InB4AsSb4 (R3m)

This crystal was derived from InGa4AsSb4 (R3m; itself made from InGa4Sb5 by substitution) by replacing Ga by B.

Method
VASP relaxed the cell in PBE, with PBE PAW potentials (B, As, In_d, Sb), a 520 eV cutoff, Gaussian smearing of 0.1 eV. A copy was also relaxed with the machine-learned potential MACE-MPA-0.

Computing times, on virtual CPUs of a shared server
Method | k-points | One run
PBE (VASP) | 9×9×9 | 4.3 min on 2 CPUs
MACE-MPA-0 | n/a | under 1 s on 1 CPU
One run is the wall time to compute the 10-atom cell from scratch, at fixed geometry with those k-points, plus any analysis of its bands, orbitals and charges, which differs between methods.

An atom moved by 1.4 Å as the cell relaxed, so its bonds may not be those that it was built with. The cell's proportions changed by 27% as it relaxed. A machine-learned potential finds that this structure, once disturbed, distorts and gains at least 19 meV per atom. The density of states is a broadened average over interpolated bands, and can be 20% or more from the value at the Fermi level itself.

Structure
The crystal is trigonal (R3m). Its primitive cell in JSON:
{"lattice_angstrom": [[0.4341, -3.0768, -1.794], [0.0, 0.0, -3.588], [18.3801, 3.6392, 1.794]], "species": ["B", "B", "B", "B", "As", "In", "Sb", "Sb", "Sb", "Sb"], "fractional": [[0.9804, 0.9804, 0.9412], [0.5919, 0.5919, 0.7758], [0.2034, 0.2034, 0.6101], [0.8211, 0.8211, 0.4632], [0.1664, 0.1664, 0.4992], [0.3852, 0.3852, 0.1557], [0.9403, 0.9403, 0.8208], [0.5516, 0.5516, 0.6547], [0.78, 0.78, 0.3401], [0.3297, 0.3297, 0.9891]]}

Properties
Property | PBE | MACE-MPA-0
Formation energy (eV/atom) | 0.336 | 0.318
Volume per atom (Å³) | 20.86 | 20.63
Bulk modulus (GPa) | n/a | 54
Density of states at E_F (states/eV per atom) | 0.24 | n/a

It has no band gap in PBE, and the states at the Fermi level are mainly Sb p and B p.

Stability
At 0 K, MACE-MPA-0 finds it unstable, with imaginary vibration in a supercell of 40 atoms (down to 98i cm⁻¹). In PBE it is unstable against its elements.